Relaxed structures: Pd2Al

In Pd2Al, one Al atom in 8 was replaced by Si, Zn or Cd. All runs used one cell of 24 atoms, in which the atoms and the lattice relaxed.

Pd2Al (Pnma), relaxed in PBEsol (VASP):
{"group": "Pnma", "cell": {"a": 5.382, "b": 4.062, "c": 7.762}, "sites": [["Al", "4c", 0.1936, 0.25, 0.8959], ["Pd", "4c", 0.0423, 0.25, 0.2141], ["Pd", "4c", 0.1664, 0.25, 0.567]]}

Pd2Al (Pnma), relaxed in MS-B86bl (VASP):
{"group": "Pnma", "cell": {"a": 5.394, "b": 4.076, "c": 7.803}, "sites": [["Al", "4c", 0.1919, 0.25, 0.896], ["Pd", "4c", 0.0435, 0.25, 0.2145], ["Pd", "4c", 0.1663, 0.25, 0.567]]}

Si substituting for Al in Pd2Al (Pnma), 1 in 8, relaxed in PBEsol (VASP):
24
Lattice="-5.4065 4.0366 0.0201 5.4065 4.0366 -0.0201 0.0287 -4.0366 -7.7504" pbc="T T T"
Pd 3.627 1.009 -7.26
Pd -1.772 1.009 -7.185
Al -4.331 1.009 -6.921
Al 1.112 1.009 -6.944
Pd -0.2 -1.014 -6.119
Pd -0.2 3.032 -6.119
Pd -2.901 2.962 -5.457
Pd 2.506 3.093 -5.477
Si -1.565 1.009 -4.699
Al 3.754 1.009 -4.717
Pd 0.892 1.009 -4.419
Pd 0.862 5.046 -4.384
Pd -0.903 -0.975 -3.386
Pd -0.903 2.993 -3.386
Al -3.791 3.039 -3.012
Al 1.615 3.016 -3.033
Pd -2.457 1.009 -2.275
Pd -2.441 5.046 -2.217
Pd 0.246 5.046 -1.653
Pd 0.253 1.009 -1.65
Al -1.058 3.034 -0.828
Al 4.348 3.021 -0.848
Pd -3.582 3.027 -0.488
Pd 1.824 3.028 -0.508

Zn substituting for Al in Pd2Al (Pnma), 1 in 8, relaxed in PBEsol (VASP):
24
Lattice="-5.3786 4.0651 0.0057 5.3786 4.0651 -0.0057 0.0081 -4.0651 -7.753" pbc="T T T"
Pd -1.777 1.016 -7.244
Pd 3.595 1.016 -7.237
Al -4.326 1.016 -6.944
Al 1.048 1.016 -6.939
Pd -0.22 -1.022 -6.084
Pd -0.22 3.054 -6.084
Pd 2.464 -0.996 -5.563
Pd 2.464 3.029 -5.563
Zn -1.67 1.016 -4.673
Al 3.724 1.016 -4.673
Pd 0.91 1.016 -4.387
Pd 0.895 5.081 -4.406
Pd -0.884 -1.024 -3.341
Pd -0.884 3.057 -3.341
Al -3.709 3.042 -3.086
Al 1.67 3.056 -3.091
Pd -2.464 1.016 -2.19
Pd -2.47 5.081 -2.202
Pd 0.223 1.016 -1.665
Pd 0.224 5.081 -1.67
Al -1.037 3.049 -0.799
Al 4.342 3.049 -0.805
Pd -3.589 3.047 -0.523
Pd 1.789 3.05 -0.528

Cd substituting for Al in Pd2Al (Pnma), 1 in 8, relaxed in PBEsol (VASP):
24
Lattice="-5.4031 4.0866 -0.0251 5.4031 4.0866 0.0251 -0.0361 -4.0866 -7.8181" pbc="T T T"
Pd -1.844 1.022 -7.389
Pd 3.56 1.022 -7.277
Al -4.39 1.022 -7.033
Al 0.988 1.022 -6.983
Pd -0.277 -1.044 -6.147
Pd -0.277 3.087 -6.147
Pd 2.397 -0.946 -5.652
Pd 2.397 2.989 -5.652
Cd -1.703 1.022 -4.722
Al 3.711 1.022 -4.693
Pd 0.962 1.022 -4.378
Pd 0.858 5.108 -4.446
Pd -0.856 -1.085 -3.322
Pd -0.856 3.128 -3.322
Al -3.705 3.041 -3.141
Al 1.698 3.089 -3.115
Pd -2.49 1.022 -2.154
Pd -2.503 5.108 -2.239
Pd 0.213 1.022 -1.671
Pd 0.223 5.108 -1.66
Al -1.048 3.053 -0.801
Al 4.355 3.076 -0.776
Pd -3.625 3.067 -0.562
Pd 1.778 3.063 -0.537

Cd substituting for Al in Pd2Al (Pnma), 1 in 8, relaxed in r2SCAN (VASP):
24
Lattice="-5.4426 4.1096 -0.0206 5.4426 4.1096 0.0206 -0.0298 -4.1096 -7.8533" pbc="T T T"
Pd -1.858 1.027 -7.428
Pd 3.589 1.027 -7.317
Al -4.411 1.027 -7.061
Al 1.01 1.027 -7.013
Pd -0.265 -1.051 -6.194
Pd -0.265 3.106 -6.194
Pd 2.425 -0.942 -5.663
Pd 2.425 2.997 -5.663
Cd -1.703 1.027 -4.747
Al 3.754 1.027 -4.718
Pd 0.872 5.137 -4.465
Pd 0.973 1.027 -4.394
Pd -0.857 -1.095 -3.334
Pd -0.857 3.15 -3.334
Al -3.737 3.06 -3.149
Al 1.705 3.104 -3.128
Pd -2.518 1.027 -2.175
Pd 2.914 1.027 -2.244
Pd 0.206 1.027 -1.661
Pd 0.219 5.137 -1.647
Al -1.062 3.071 -0.806
Al 4.381 3.093 -0.785
Pd -3.647 3.085 -0.559
Pd 1.795 3.079 -0.539

Cd substituting for Al in Pd2Al (Pnma), 1 in 8, relaxed in MS-B86bl (VASP):
24
Lattice="-5.4193 4.101 -0.0271 5.4193 4.101 0.0271 -0.0389 -4.101 -7.8617" pbc="T T T"
Pd -1.852 1.025 -7.432
Pd 3.565 1.025 -7.316
Al -4.414 1.025 -7.076
Al 0.98 1.025 -7.022
Pd -0.287 -1.05 -6.182
Pd -0.287 3.101 -6.182
Pd 2.393 -0.95 -5.687
Pd 2.393 3 -5.687
Cd -1.714 1.025 -4.747
Al 3.71 1.025 -4.717
Pd 0.852 5.126 -4.472
Pd 0.968 1.025 -4.401
Pd -0.857 -1.09 -3.338
Pd -0.857 3.141 -3.338
Al -3.709 3.051 -3.159
Al 1.71 3.101 -3.132
Pd -2.505 5.126 -2.25
Pd -2.491 1.025 -2.161
Pd 0.22 1.025 -1.681
Pd 0.23 5.126 -1.671
Al -1.043 3.064 -0.806
Al 4.377 3.087 -0.779
Pd -3.635 3.078 -0.567
Pd 1.785 3.074 -0.54
